Crystal record: TaTiMo5Pd (Immm)

This crystal was modelled from Ta2Nb5Pd (I4/mmm) by replacing 50% of the Ta by Ti in an ordered pattern, then replacing Nb by Mo.

How was it computed?
r2SCAN: meta-GGA DFT (VASP), gave the structure
HSE06: hybrid DFT (VASP), at the r2SCAN geometry
PBEsol: plane-wave DFT (Quantum ESPRESSO), relaxed for itself
PET-OMat-S: machine-learned potential, relaxed for itself

Computing times, on virtual CPUs of a shared Intel Xeon server
Method | k-points | One run
r2SCAN (VASP) | 8×8×8 | not given
r2SCAN (GPAW) | 8×8×8 | 5.3 min on 8 CPUs
PBEsol (Quantum ESPRESSO) | 8×8×8 | not given
MS-B86bl (VASP) | 8×8×8 | not given
HSE06 (VASP) | 6×6×6 | not given
PET-OMat-S | n/a | under 1 s on 1 CPU
One run is the wall time to compute the 8-atom cell from scratch, at fixed geometry with those k-points, plus any analysis of its bands, orbitals and charges, which differs between methods. HSE06 (VASP) takes its exact exchange from every second k-point along each axis.

HSE06 tends to make a metal's bands too wide and its moments too large, so a GGA is often nearer to measurement. The density of states is a broadened average over interpolated bands, and can be 20% or more from the value at the Fermi level itself.

Where are the atoms?
Orthorhombic, Immm (No. 71), with a = 6.304 Å, b = 6.324 Å, c = 6.352 Å
Mo 2a (0, 0, 0), 8k (1/4, 1/4, 1/4)
Pd 2b (1/2, 0, 0)
Ti 2d (0, 1/2, 0)
Ta 2c (0, 0, 1/2)

What does the calculation predict?
Method | Formation energy (eV/atom) | Volume per atom (Å³) | Bulk modulus (GPa) | Density of states at E_F (states/eV per atom)
r2SCAN | 0.010 | 15.83 | n/a | 0.96
HSE06 | n/a | n/a | n/a | 0.73
PBEsol | −0.013 | 15.42 | n/a | 0.96
PET-OMat-S | 0.000 | 15.98 | 210 | n/a

It has no band gap in r2SCAN, and the states at the Fermi level are mainly Mo d. It has none in HSE06 either.

What is known of its stability?
At 0 K, PET-OMat-S finds no imaginary vibration in a supercell of 64 atoms.